Relaxed structures: Ta7Mo

One point defect at a time was put into Ta7Mo: Ta vacancy (next to 8 Ta); Mo-on-Ta antisite (next to 8 Ta); Ta vacancy (next to 2 Mo and 6 Ta). The perfect cell has 32 atoms. Its lattice was held, and the atoms relaxed.

Ta7Mo (Im-3m), relaxed in r2SCAN (VASP):
{"group": "Im-3m", "cell": {"a": 6.575}, "sites": [["Mo", "2a", 0, 0, 0], ["Ta", "6b", 0, 0, 0.5], ["Ta", "8c", 0.25, 0.25, 0.25]]}

Ta7Mo (Im-3m), relaxed in PBEsol (VASP):
{"group": "Im-3m", "cell": {"a": 6.522}, "sites": [["Mo", "2a", 0, 0, 0], ["Ta", "6b", 0, 0, 0.5], ["Ta", "8c", 0.25, 0.25, 0.25]]}

A neutral Ta vacancy (next to 8 Ta) in Ta7Mo (Im-3m), 32-atom cell, relaxed in r2SCAN (VASP):
{"group": "I4/mmm", "cell": {"a": 9.298, "c": 13.15}, "sites": [["Mo", "4c", 0, 0.5, 0], ["Mo", "4e", 0, 0, 0.2528], ["Ta", "2b", 0, 0, 0.5], ["Ta", "4d", 0, 0.5, 0.25], ["Ta", "8f", 0.25, 0.25, 0.25], ["Ta", "8h", 0.2416, 0.2416, 0.5], ["Ta", "16n", 0, 0.2395, 0.1187], ["Ta", "16n", 0, 0.2537, 0.372]]}

A neutral Ta vacancy (next to 8 Ta) in Ta7Mo (Im-3m), 32-atom cell, relaxed in PBEsol (VASP):
{"group": "I4/mmm", "cell": {"a": 9.224, "c": 13.044}, "sites": [["Mo", "4c", 0, 0.5, 0], ["Mo", "4e", 0, 0, 0.2532], ["Ta", "2b", 0, 0, 0.5], ["Ta", "4d", 0, 0.5, 0.25], ["Ta", "8f", 0.25, 0.25, 0.25], ["Ta", "8h", 0.2433, 0.2433, 0.5], ["Ta", "16n", 0, 0.2396, 0.1195], ["Ta", "16n", 0, 0.2541, 0.3726]]}

A neutral Mo-on-Ta antisite (next to 8 Ta) in Ta7Mo (Im-3m), 32-atom cell, relaxed in r2SCAN (VASP):
{"group": "I4/mmm", "cell": {"a": 9.298, "c": 13.15}, "sites": [["Mo", "2a", 0, 0, 0], ["Mo", "4c", 0, 0.5, 0], ["Mo", "4e", 0, 0, 0.2513], ["Ta", "2b", 0, 0, 0.5], ["Ta", "4d", 0, 0.5, 0.25], ["Ta", "8f", 0.25, 0.25, 0.25], ["Ta", "8h", 0.2461, 0.2461, 0.5], ["Ta", "16n", 0, 0.2463, 0.1226], ["Ta", "16n", 0, 0.2506, 0.374]]}

A neutral Mo-on-Ta antisite (next to 8 Ta) in Ta7Mo (Im-3m), 32-atom cell, relaxed in PBEsol (VASP):
{"group": "I4/mmm", "cell": {"a": 9.224, "c": 13.044}, "sites": [["Mo", "2a", 0, 0, 0], ["Mo", "4c", 0, 0.5, 0], ["Mo", "4e", 0, 0, 0.251], ["Ta", "2b", 0, 0, 0.5], ["Ta", "4d", 0, 0.5, 0.25], ["Ta", "8f", 0.25, 0.25, 0.25], ["Ta", "8h", 0.2472, 0.2472, 0.5], ["Ta", "16n", 0, 0.2467, 0.123], ["Ta", "16n", 0, 0.2507, 0.3743]]}

A neutral Ta vacancy (next to 2 Mo and 6 Ta) in Ta7Mo (Im-3m), 32-atom cell, relaxed in r2SCAN (VASP):
{"group": "R-3m", "cell": {"a": 9.298, "c": 22.776}, "sites": [["Mo", "6c", 0, 0, 0.1237], ["Mo", "6c", 0, 0, 0.3742], ["Ta", "3b", 0, 0, 0.5], ["Ta", "6c", 0, 0, 0.2547], ["Ta", "9d", 0, 0.5, 0.5], ["Ta", "9e", 0, 0.5, 0], ["Ta", "18h", 0.0075, 0.5037, 0.8766], ["Ta", "18h", 0.0078, 0.5039, 0.247], ["Ta", "18h", 0.0233, 0.5116, 0.6278]]}

A neutral Ta vacancy (next to 2 Mo and 6 Ta) in Ta7Mo (Im-3m), 32-atom cell, relaxed in PBEsol (VASP):
{"group": "R-3m", "cell": {"a": 9.224, "c": 22.593}, "sites": [["Mo", "6c", 0, 0, 0.1238], ["Mo", "6c", 0, 0, 0.3737], ["Ta", "3b", 0, 0, 0.5], ["Ta", "6c", 0, 0, 0.2536], ["Ta", "9d", 0, 0.5, 0.5], ["Ta", "9e", 0, 0.5, 0], ["Ta", "18h", 0.0068, 0.5034, 0.8765], ["Ta", "18h", 0.0069, 0.5035, 0.2475], ["Ta", "18h", 0.0215, 0.5108, 0.6274]]}
